Relaxed structures: HfFe2Al

In HfFe2Al, a fraction x of the Hf atoms was replaced by Zr. Every composition used one cell of 12 atoms with 3 of these sites, and the atoms and the lattice relaxed.

HfFe2Al (Immm), spin-polarized, relaxed in PBEsol:
{"group": "Immm", "cell": {"a": 4.208, "b": 4.209, "c": 5.951}, "sites": [["Al", "2c", 0, 0, 0.5], ["Fe", "4j", 0, 0.5, 0.2499], ["Hf", "2a", 0, 0, 0]]}

HfFe2Al (Immm), spin-polarized, relaxed in r2SCAN (doubtful: the cells may be in different spin or electronic states, so their differences needn't come from the stated change):
{"group": "Immm", "cell": {"a": 4.229, "b": 4.231, "c": 5.981}, "sites": [["Al", "2c", 0, 0, 0.5], ["Fe", "4j", 0, 0.5, 0.2498], ["Hf", "2a", 0, 0, 0]]}

Hf2ZrFe6Al3 (Immm), spin-polarized, relaxed in r2SCAN (doubtful):
{"group": "Immm", "cell": {"a": 4.361, "b": 6.155, "c": 13.123}, "sites": [["Al", "2d", 0, 0.5, 0], ["Al", "4j", 0, 0.5, 0.3324], ["Fe", "4h", 0, 0.2542, 0.5], ["Fe", "8l", 0, 0.2436, 0.1641], ["Hf", "4i", 0, 0, 0.3339], ["Zr", "2a", 0, 0, 0]]}

HfZr2Fe6Al3 (Immm), spin-polarized, relaxed in r2SCAN (doubtful):
{"group": "Immm", "cell": {"a": 4.372, "b": 6.208, "c": 13.12}, "sites": [["Al", "2a", 0, 0, 0], ["Al", "4i", 0, 0, 0.3341], ["Fe", "4h", 0, 0.2542, 0.5], ["Fe", "8l", 0, 0.2475, 0.167], ["Hf", "2d", 0, 0.5, 0], ["Zr", "4j", 0, 0.5, 0.3326]]}

ZrFe2Al (Immm), spin-polarized, relaxed in PBEsol:
{"group": "Immm", "cell": {"a": 4.226, "b": 4.227, "c": 5.979}, "sites": [["Al", "2c", 0, 0, 0.5], ["Fe", "4j", 0, 0.5, 0.25], ["Zr", "2a", 0, 0, 0]]}

ZrFe2Al (Immm), spin-polarized, relaxed in HSEsol (doubtful):
{"group": "Immm", "cell": {"a": 4.411, "b": 4.413, "c": 6.234}, "sites": [["Al", "2c", 0, 0, 0.5], ["Fe", "4j", 0, 0.5, 0.25], ["Zr", "2a", 0, 0, 0]]}
